Relaxed structures: NbO2

Biaxial strain was applied to NbO2 in the (100) plane. Positive strain is tensile. The atoms and the rest of the lattice relaxed, so that the only stress is the imposed one.

NbO2 (C2/m), relaxed in WC (SIESTA):
{"group": "C2/m", "cell": {"a": 13.124, "b": 3.895, "c": 6.749, "beta": 111.06}, "sites": [["Nb", "4i", 0.092, 0, 0.1591], ["Nb", "4i", 0.1945, 0, 0.7719], ["O", "4i", 0.0597, 0, 0.8268], ["O", "4i", 0.1345, 0.5, 0.1634], ["O", "4i", 0.144, 0, 0.4864], ["O", "4i", 0.2355, 0.5, 0.8485]]}

NbO2 (C2/m), -1.2% biaxial strain in the (100) plane, relaxed in r2SCAN (VASP):
{"group": "C2/m", "cell": {"a": 13.293, "b": 3.82, "c": 6.755, "beta": 110.74}, "sites": [["Nb", "4i", 0.0884, 0, 0.1563], ["Nb", "4i", 0.1932, 0, 0.7672], ["O", "4i", 0.063, 0, 0.8297], ["O", "4i", 0.1393, 0.5, 0.1732], ["O", "4i", 0.1394, 0, 0.486], ["O", "4i", 0.2366, 0.5, 0.8479]]}

NbO2 (C2/m), -1.2% biaxial strain in the (100) plane, relaxed in PBEsol (Quantum ESPRESSO):
{"group": "C2/m", "cell": {"a": 13.251, "b": 3.825, "c": 6.672, "beta": 110.41}, "sites": [["Nb", "4i", 0.0904, 0, 0.1578], ["Nb", "4i", 0.193, 0, 0.7715], ["O", "4i", 0.0591, 0, 0.8241], ["O", "4i", 0.1387, 0.5, 0.1696], ["O", "4i", 0.1426, 0, 0.486], ["O", "4i", 0.2376, 0.5, 0.8481]]}

NbO2 (C2/m), -1.2% biaxial strain in the (100) plane, relaxed in WC (SIESTA):
{"group": "C2/m", "cell": {"a": 13.281, "b": 3.842, "c": 6.669, "beta": 110.19}, "sites": [["Nb", "4i", 0.0909, 0, 0.1582], ["Nb", "4i", 0.1932, 0, 0.7726], ["O", "4i", 0.0583, 0, 0.8229], ["O", "4i", 0.1381, 0.5, 0.1681], ["O", "4i", 0.1438, 0, 0.4855], ["O", "4i", 0.2381, 0.5, 0.8492]]}

NbO2 (C2/m), +1.2% biaxial strain in the (100) plane, relaxed in r2SCAN (VASP):
{"group": "C2/m", "cell": {"a": 13.098, "b": 3.913, "c": 6.92, "beta": 112.21}, "sites": [["Nb", "4i", 0.0899, 0, 0.1565], ["Nb", "4i", 0.1931, 0, 0.7645], ["O", "4i", 0.0651, 0, 0.837], ["O", "4i", 0.1378, 0, 0.4869], ["O", "4i", 0.1381, 0.5, 0.1714], ["O", "4i", 0.2329, 0.5, 0.8415]]}

NbO2 (C2/m), +1.2% biaxial strain in the (100) plane, relaxed in PBEsol (Quantum ESPRESSO):
{"group": "C2/m", "cell": {"a": 12.989, "b": 3.917, "c": 6.835, "beta": 112.01}, "sites": [["Nb", "4i", 0.0925, 0, 0.1592], ["Nb", "4i", 0.1946, 0, 0.7695], ["O", "4i", 0.0615, 0, 0.8321], ["O", "4i", 0.1334, 0.5, 0.164], ["O", "4i", 0.1422, 0, 0.4874], ["O", "4i", 0.2331, 0.5, 0.8448]]}

NbO2 (C2/m), +1.2% biaxial strain in the (100) plane, relaxed in WC (SIESTA):
{"group": "C2/m", "cell": {"a": 12.909, "b": 3.936, "c": 6.831, "beta": 111.84}, "sites": [["Nb", "4i", 0.0947, 0, 0.1619], ["Nb", "4i", 0.1964, 0, 0.7722], ["O", "4i", 0.06, 0, 0.8299], ["O", "4i", 0.127, 0.5, 0.1599], ["O", "4i", 0.1454, 0, 0.4879], ["O", "4i", 0.2323, 0.5, 0.8472]]}

NbO2 (C2/m), +2.4% biaxial strain in the (100) plane, relaxed in r2SCAN (VASP) (doubtful):
{"group": "C2/m", "cell": {"a": 12.988, "b": 3.96, "c": 7.002, "beta": 112.71}, "sites": [["Nb", "4i", 0.0906, 0, 0.1564], ["Nb", "4i", 0.193, 0, 0.7617], ["O", "4i", 0.0666, 0, 0.8411], ["O", "4i", 0.1366, 0, 0.4863], ["O", "4i", 0.1374, 0.5, 0.171], ["O", "4i", 0.2309, 0.5, 0.8357]]}

NbO2 (C2/m), +2.4% biaxial strain in the (100) plane, relaxed in PBEsol (Quantum ESPRESSO):
{"group": "C2/m", "cell": {"a": 12.723, "b": 3.964, "c": 6.916, "beta": 112.58}, "sites": [["Nb", "4i", 0.0957, 0, 0.162], ["Nb", "4i", 0.1974, 0, 0.7694], ["O", "4i", 0.0624, 0, 0.836], ["O", "4i", 0.1237, 0.5, 0.1602], ["O", "4i", 0.1445, 0, 0.4891], ["O", "4i", 0.2295, 0.5, 0.8431]]}

NbO2 (C2/m), +2.4% biaxial strain in the (100) plane, relaxed in WC (SIESTA):
{"group": "C2/m", "cell": {"a": 12.665, "b": 3.982, "c": 6.912, "beta": 112.39}, "sites": [["Nb", "4i", 0.0977, 0, 0.1636], ["Nb", "4i", 0.1996, 0, 0.7715], ["O", "4i", 0.0617, 0, 0.835], ["O", "4i", 0.1195, 0.5, 0.1584], ["O", "4i", 0.1477, 0, 0.4896], ["O", "4i", 0.2283, 0.5, 0.8473]]}

NbO2 (C2/m), +2.4% biaxial strain in the (100) plane, other dimensions held, relaxed in r2SCAN (VASP):
{"group": "C2/m", "cell": {"a": 13.242, "b": 3.96, "c": 7.002, "beta": 112.01}, "sites": [["Nb", "4i", 0.0891, 0, 0.1557], ["Nb", "4i", 0.1938, 0, 0.764], ["O", "4i", 0.0674, 0, 0.8419], ["O", "4i", 0.1373, 0, 0.4898], ["O", "4i", 0.1386, 0.5, 0.1737], ["O", "4i", 0.2334, 0.5, 0.8381]]}

NbO2 (C2/m), +2.4% biaxial strain in the (100) plane, other dimensions held, relaxed in PBEsol (Quantum ESPRESSO):
{"group": "C2/m", "cell": {"a": 13.168, "b": 3.964, "c": 6.916, "beta": 111.7}, "sites": [["Nb", "4i", 0.0908, 0, 0.1579], ["Nb", "4i", 0.1952, 0, 0.7683], ["O", "4i", 0.0649, 0, 0.8388], ["O", "4i", 0.1358, 0.5, 0.1696], ["O", "4i", 0.1404, 0, 0.49], ["O", "4i", 0.2343, 0.5, 0.8417]]}

NbO2 (C2/m), +2.4% biaxial strain in the (100) plane, other dimensions held, relaxed in WC (SIESTA):
{"group": "C2/m", "cell": {"a": 13.188, "b": 3.982, "c": 6.912, "beta": 111.53}, "sites": [["Nb", "4i", 0.0915, 0, 0.159], ["Nb", "4i", 0.1958, 0, 0.7701], ["O", "4i", 0.064, 0, 0.8377], ["O", "4i", 0.1343, 0.5, 0.1679], ["O", "4i", 0.1418, 0, 0.4897], ["O", "4i", 0.2348, 0.5, 0.8441]]}
